Relaxed structures: In5GaP2As4

In In5GaP2As4, every Ga atom was replaced by B or Al. Each began in the structure of In5GaP2As4, and the atoms and the lattice relaxed within its symmetry.

In5GaP2As4 (Cm), relaxed in TPSS (VASP):
{"group": "Cm", "cell": {"a": 22.119, "b": 4.247, "c": 7.374, "beta": 109.46}, "sites": [["As", "2a", 0.0019, 0, 0.018], ["As", "2a", 0.1598, 0, 0.497], ["As", "2a", 0.1664, 0.5, 0.9978], ["As", "2a", 0.3341, 0.5, 0.5009], ["Ga", "2a", 0.0403, 0, 0.3803], ["In", "2a", 0.0397, 0.5, 0.865], ["In", "2a", 0.2061, 0.5, 0.3749], ["In", "2a", 0.2109, 0, 0.8763], ["In", "2a", 0.3751, 0.5, 0.8819], ["In", "2a", 0.3785, 0, 0.3702], ["P", "2a", 0.0034, 0.5, 0.4879], ["P", "2a", 0.3338, 0, 0.9997]]}

In5BP2As4 (P1), relaxed in TPSS (VASP):
12
Lattice="0.0796 -4.3226 -0.0597 -2.3932 0.1452 6.7662 -8.4118 2.2252 -6.7351" pbc="T T T"
As -8.294 -2.102 -6.415
B -8.275 1.766 -4.299
As -6.31 -2.17 -3.569
P -9.419 0.52 -3.495
In -5.955 -2.168 -0.95
In -9.564 0.301 -0.854
In -2.373 0.051 -0.707
P -3.56 -2.117 -0.096
As -7.123 -0.014 -0.007
In -3.464 -1.851 2.444
In -7.299 0.181 2.576
As -4.758 0.271 3.422

In5AlP2As4 (Cm), relaxed in TPSS (VASP):
{"group": "Cm", "cell": {"a": 22.078, "b": 4.241, "c": 7.361, "beta": 109.42}, "sites": [["Al", "2a", 0.04, 0, 0.3804], ["As", "2a", 0.0022, 0, 0.019], ["As", "2a", 0.1591, 0, 0.497], ["As", "2a", 0.1665, 0.5, 0.9983], ["As", "2a", 0.334, 0.5, 0.5007], ["In", "2a", 0.0398, 0.5, 0.8647], ["In", "2a", 0.2059, 0.5, 0.3757], ["In", "2a", 0.2109, 0, 0.8763], ["In", "2a", 0.3753, 0.5, 0.8818], ["In", "2a", 0.3785, 0, 0.3702], ["P", "2a", 0.0039, 0.5, 0.4864], ["P", "2a", 0.3339, 0, 0.9995]]}
